Monoclinic P3Se2S2 from first principles

P3Se2S2 was modelled from Bi3Se2S2 (C2/m) by replacing Bi by P.

How was it computed?
We optimised the atoms and lattice with plane-wave r2SCAN in VASP, keeping the symmetry. For comparison we relaxed it with PBEsol (VASP).

Computing times, on virtual CPUs of a shared Intel Xeon server
Method | k-points | One run
r2SCAN (VASP) | 11×8×11 | 3.7 min on 4 CPUs
PBEsol (VASP) | 11×8×11 | 2.7 min on 2 CPUs
SCAN+rVV10 (VASP) | 11×8×11 | 7 min on 2 CPUs
One run is the wall time to compute the 7-atom cell from scratch, at fixed geometry with those k-points, plus any analysis of its bands, orbitals and charges, which differs between methods.

The cell's proportions changed by 33% as it relaxed. A machine-learned potential finds that this structure, once disturbed, distorts and gains at least 106 meV per atom. The formation energy's elemental references include orthorhombic P and the S8 molecule. The density of states is a broadened average over interpolated bands, and can be 20% or more from the value at the Fermi level itself.

Where are the atoms?
The crystal is monoclinic (C2/m). Its primitive cell in POSCAR format:
P3Se2S2
1.0
0 3.4893 0
-2.4075 0 5.9891
7.2906 -1.7446 0.7386
S Se P
2 2 3
Direct
0.1576 0.5153 0.3152
0.8424 0.4847 0.6848
0.3749 0.9774 0.7498
0.6251 0.0226 0.2502
0 0 0
0.2342 0.2817 0.4685
0.7658 0.7183 0.5315

What is known of its stability?
In r2SCAN it is unstable against its elements.

What does the calculation predict?
Property | r2SCAN | PBEsol
Formation energy (eV/atom) | 0.214 | 0.101
Volume per atom (Å³) | 22.65 | 20.84
Density of states at E_F (states/eV per atom) | 0.36 | 0.32

It has no band gap in r2SCAN, and the states at the Fermi level are mainly P p and Se p. The machine-learned potential PET-OMat-S has no result, as it relaxes the crystal to another structure.